Relaxed structures: TaNb3N4

In TaNb3N4, every N atom was replaced by C or P. Each began in the structure of TaNb3N4, and the atoms and the lattice relaxed within its symmetry.

TaNb3N4 (P3m1), unstable to distortion according to a learned potential, relaxed in PBEsol (VASP):
{"group": "P3m1", "cell": {"a": 3.146, "c": 11.988}, "sites": [["N", "1b", "1/3", "2/3", 0.1781], ["N", "1b", "1/3", "2/3", 0.6776], ["N", "1c", "2/3", "1/3", 0.4291], ["N", "1c", "2/3", "1/3", 0.9288], ["Nb", "1b", "1/3", "2/3", 0.014], ["Nb", "1c", "2/3", "1/3", 0.2636], ["Nb", "1c", "2/3", "1/3", 0.7648], ["Ta", "1b", "1/3", "2/3", 0.5139]]}

TaNb3C4 (P-6m2), relaxed in PBEsol (VASP):
{"group": "P-6m2", "cell": {"a": 3.692, "c": 8.758}, "sites": [["C", "1c", "1/3", "2/3", 0], ["C", "1d", "1/3", "2/3", 0.5], ["C", "2g", 0, 0, 0.2492], ["Nb", "1b", 0, 0, 0.5], ["Nb", "2h", "1/3", "2/3", 0.2506], ["Ta", "1a", 0, 0, 0]]}

TaNb3P4 (P3m1), unstable to distortion according to a learned potential, relaxed in PBEsol (VASP):
{"group": "P3m1", "cell": {"a": 3.351, "c": 15.446}, "sites": [["Nb", "1b", "1/3", "2/3", 0.0184], ["Nb", "1c", "2/3", "1/3", 0.2683], ["Nb", "1c", "2/3", "1/3", 0.7688], ["P", "1b", "1/3", "2/3", 0.1738], ["P", "1b", "1/3", "2/3", 0.6739], ["P", "1c", "2/3", "1/3", 0.424], ["P", "1c", "2/3", "1/3", 0.924], ["Ta", "1b", "1/3", "2/3", 0.5187]]}

TaNb3C4 (P3m1), held on the lattice of TaNb3N4, relaxed in PBEsol (VASP):
{"group": "P3m1", "cell": {"a": 3.146, "c": 11.989}, "sites": [["C", "1b", "1/3", "2/3", 0.1826], ["C", "1b", "1/3", "2/3", 0.6825], ["C", "1c", "2/3", "1/3", 0.4333], ["C", "1c", "2/3", "1/3", 0.9324], ["Nb", "1b", "1/3", "2/3", 0.01], ["Nb", "1c", "2/3", "1/3", 0.2593], ["Nb", "1c", "2/3", "1/3", 0.7606], ["Ta", "1b", "1/3", "2/3", 0.5094]]}
